CsHBrI (Pm)

CsHBrI was derived from KHBrI (Pm) by replacing K by Cs.

How was it computed?
Structure relaxed by r2SCAN in our DFT code. Also run on that structure: G0W0@HSE06 (VASP). Relaxed separately: PBEsol (VASP) and the machine-learned potential PET-MAD-S 1.6.

Computing times, on virtual CPUs of a shared AMD EPYC server
Method | k-points | One run
r2SCAN (our DFT code) | 7×7×5 | 69 s on 1 CPU
PBEsol (VASP) | 7×7×5 | not given
rSCAN (GPAW) | 7×7×5 | not given
MVS (VASP) | 7×7×5 | not given
PBE0 (VASP) | 4×4×3 | not given
HSE06 (VASP) | 4×4×3 | not given
G0W0@HSE06 (VASP) | 4×4×3 | not given
evGW@r2SCAN (VASP) | 3×3×2 | not given
G0W0+BSE (VASP) | 7×7×5 | not given
PET-MAD-S 1.6 | n/a | under 1 s on 1 CPU
One run is the wall time to compute the 4-atom cell from scratch, at fixed geometry with those k-points, plus any analysis of its bands, orbitals and charges, which differs between methods. The time of a method with +BSE in its name includes its semilocal bands and screening, but not the run whose gap it borrows.

The cell's proportions changed by 51% as it relaxed. The G0W0@HSE06 gap is rough, as its basis and k-mesh aren't fully converged. Spin-orbit coupling is left out of the properties listed below, though the crystal holds I. The formation energy's elemental references include the Br2 molecule and the I2 molecule.

Where are the atoms?
Monoclinic, Pm (No. 6), with a = 5.843 Å, b = 4.988 Å, c = 6.068 Å, β = 100.7°
H 1b (0.411, 1/2, 0.800)
Cs 1a (0.099, 0, 0.043)
Br 1b (0.601, 1/2, 0.026)
I 1b (0.124, 1/2, 0.545)

What does the calculation predict?
Property | r2SCAN | G0W0@HSE06 | PBEsol | PET-MAD-S 1.6
Band gap (eV) | 4.53 | 6.44 | 3.94 | n/a
Formation energy (eV/atom) | −1.135 | n/a | −1.061 | −1.134
Volume per atom (Å³) | 43.44 | n/a | 40.90 | 42.87
Mean static permittivity | 6.5 | n/a | 7.0 | n/a
Bulk modulus (GPa) | n/a | n/a | 8 | 8
Harmonic-mean electron mass (m_e) | 0.385 | n/a | 0.336 | n/a

In r2SCAN the gap is indirect; the valence edge is mainly I p and Br p. evGW@r2SCAN tends to overestimate gaps. The self-consistent evGW@r2SCAN in the program VASP gives a band gap of 7.10 eV. LDA in our DFT code disagrees on the volume per atom, giving 37.17 Å³. Excitons were added by the Bethe-Salpeter equation (G0W0+BSE, in VASP), on PBEsol bands moved rigidly to the gap of G0W0@HSE06. In tests, such excitons' binding energies lay up to 35% above those of published calculations. The ions are held still. In a polar crystal their screening weakens the real binding, at times severalfold if it is well under 1 eV. The equation's k-mesh and limited bands can put its refractive index 5% off, or 10% near the absorption edge. Too narrow a borrowed gap puts the excitons too low by as much, and an index too high. In G0W0+BSE, the lowest direct exciton's binding energy is 1.07 eV, the lowest bright exciton's energy is 5.42 eV and the mean refractive index at 589 nm is 1.75. The binding energy counts from the smallest direct gap, and that exciton is bright. The cohesive energies that follow leave out zero-point motion and spin-orbit coupling. Auxiliary-field quantum Monte Carlo (AFQMC, in our DFT code with VASP) gives a cohesive energy of 2.48 ± 0.05 eV/atom at the r2SCAN geometry, while PBEsol gives 2.50, r2SCAN gives 2.43, Hartree-Fock gives 1.62 and the RPA on Hartree-Fock's orbitals gives 2.28.

What is known of its stability?
At 0 K, r2SCAN finds no imaginary vibration at the zone centre.